Triclinic PdBi2F12 from first principles

PdBi2F12 was built from PdAs2F12 (P-1) by replacing As by Bi.

How was it computed?
The geometry is from r2SCAN+rVV10 (VASP, 520 eV cutoff) under symmetry constraints. Values from rev-vdW-DF2 (Quantum ESPRESSO) follow a separate relaxation.

Computing times, on virtual CPUs of a shared Intel Xeon server
Method | k-points | One run
r2SCAN+rVV10 (VASP) | 6×5×3 | not given
rev-vdW-DF2 (Quantum ESPRESSO) | 6×5×3 | 4.4 min on 8 CPUs
MS-PBEl (VASP) | 6×5×3 | not given
One run is the wall time to compute the 15-atom cell from scratch, at fixed geometry with those k-points, plus any analysis of its bands, orbitals and charges, which differs between methods.

An atom moved by 0.9 Å as the cell relaxed, so its bonds may not be those that it was built with. The cell's proportions changed by 34% as it relaxed. A machine-learned potential finds that this structure, once disturbed, distorts and gains at least 9 meV per atom.

What does the calculation predict?
Property | r2SCAN+rVV10 | rev-vdW-DF2
Formation energy (eV/atom) | −1.919 | −1.752
Volume per atom (Å³) | 12.81 | 13.45

It has no band gap in r2SCAN+rVV10.

Where are the atoms?
The crystal is triclinic, P-1 (No. 2), with a = 5.134 Å, b = 5.172 Å, c = 8.012 Å, α = 96.7°, β = 99.5°, γ = 111.1°. Its sites are F 2i (0.277, 0.018, 0.862), 2i (0.731, 0.145, 0.481), 2i (0.233, 0.918, 0.186), 2i (0.242, 0.475, 0.746), 2i (0.266, 0.327, 0.416), 2i (0.195, 0.402, 0.089); Bi 2i (0.501, 0.288, 0.669); Pd 1a (0, 0, 0). Bi has 8 F at 2.03 to 2.37 Å; Pd has 6 F at 1.92 to 1.94 Å.